Relaxed structures: CaMgC2O6

In CaMgC2O6, every Mg atom was replaced by Mn, Zn or Hg. Each began in the structure of CaMgC2O6, and the atoms and the lattice relaxed within its symmetry.

CaMnC2O6 (R-3), spin-polarized, relaxed in PBEsol (GPAW):
{"group": "R-3", "cell": {"a": 4.879, "c": 16.167}, "sites": [["C", "6c", 0, 0, 0.2548], ["Ca", "3b", 0, 0, 0.5], ["Mn", "3a", 0, 0, 0], ["O", "18f", 0.0209, 0.2747, 0.746]]}

CaZnC2O6 (R-3), relaxed in r2SCAN (VASP):
{"group": "R-3", "cell": {"a": 4.826, "c": 16.009}, "sites": [["C", "6c", 0, 0, 0.2577], ["Ca", "3b", 0, 0, 0.5], ["O", "18f", 0.0284, 0.7478, 0.7437], ["Zn", "3a", 0, 0, 0]]}

CaHgC2O6 (R-3), relaxed in PBEsol (GPAW):
{"group": "R-3", "cell": {"a": 5.043, "c": 16.644}, "sites": [["C", "6c", 0, 0, 0.2515], ["Ca", "3b", 0, 0, 0.5], ["Hg", "3a", 0, 0, 0], ["O", "18f", 0.0124, 0.7504, 0.2508]]}

CaMnC2O6 (R-3), held on the lattice of CaMgC2O6, spin-polarized, relaxed in r2SCAN (VASP):
{"group": "R-3", "cell": {"a": 4.817, "c": 15.9}, "sites": [["C", "6c", 0, 0, 0.2545], ["Ca", "3b", 0, 0, 0.5], ["Mn", "3a", 0, 0, 0], ["O", "18f", 0.0226, 0.2777, 0.7462]]}

CaMnC2O6 (R-3), held on the lattice of CaMgC2O6, spin-polarized, relaxed in PBEsol (GPAW):
{"group": "R-3", "cell": {"a": 4.816, "c": 15.886}, "sites": [["C", "6c", 0, 0, 0.2545], ["Ca", "3b", 0, 0, 0.5], ["Mn", "3a", 0, 0, 0], ["O", "18f", 0.0211, 0.7436, 0.7463]]}
